Crystal record: Zr2Nb3C2N3 (Cm)

The starting structure is that of NbN (Fm-3m), with 2/5 of the N replaced by C and 2/5 of the Nb replaced by Zr in one ordered arrangement.

How was it computed?
The geometry is from PBEsol (420 eV cutoff) under symmetry constraints. Values from the machine-learned potential PET-OMAD-S follow a separate relaxation.

Computing times, on virtual CPUs of a shared Intel Xeon (Granite Rapids) server
Method | k-points | One run
PBEsol | 10×10×5 | 2.6 min on 1 CPU
r2SCAN | 10×10×5 | 3.5 min on 1 CPU
PET-OMAD-S | n/a | under 1 s on 1 CPU
One run is the wall time to compute the 10-atom cell from scratch, at fixed geometry with those k-points, plus any analysis of its bands, orbitals and charges, which differs between methods.

The density of states is a broadened average over interpolated bands, and can be 20% or more from the value at the Fermi level itself. The formation energy's elemental references include diamond-cubic C.

Where are the atoms?
Monoclinic, Cm (No. 8), with a = 10.500 Å, b = 3.197 Å, c = 7.744 Å, β = 119.5°
C 2a (0.6019, 0, 0.395), 2a (0.3997, 0, 0.602)
N 2a (0.0006, 0, 0.002), 2a (0.8026, 0, 0.189), 2a (0.1954, 0, 0.813)
Zr 2a (0.9982, 0, 0.494), 2a (0.7996, 0, 0.702)
Nb 2a (0.4142, 0, 0.101), 2a (0.1966, 0, 0.299), 2a (0.5912, 0, 0.903)

What is known of its stability?
At 0 K, PET-OMAD-S finds no imaginary vibration in a supercell of 80 atoms.

What does the calculation predict?
Property | Method and value
Formation energy (eV/atom) | PBEsol gives −1.175, PET-OMAD-S gives −1.209
Volume per atom (Å³) | PBEsol gives 11.31, PET-OMAD-S gives 11.29
Bulk modulus (GPa) | PET-OMAD-S gives 259
Density of states at E_F (states/eV per atom) | PBEsol gives 0.34

It has no band gap in PBEsol. With 13×13×6 k-points in place of 10×10×5, PBEsol gives a density of states at E_F of 0.31 states/eV per atom.